Relaxed structures: BiNbTe4

In BiNbTe4, every Nb atom was replaced by Sb or Ta. Each began in the structure of BiNbTe4, and the atoms and the lattice relaxed within its symmetry.

BiSbTe4 (P-6m2), unstable to distortion according to a learned potential, relaxed in PBE+D3(BJ) (VASP):
{"group": "P-6m2", "cell": {"a": 4.058, "c": 13.055}, "sites": [["Bi", "1d", "1/3", "2/3", 0.5], ["Sb", "1a", 0, 0, 0], ["Te", "2g", 0, 0, 0.3393], ["Te", "2h", "1/3", "2/3", 0.1536]]}
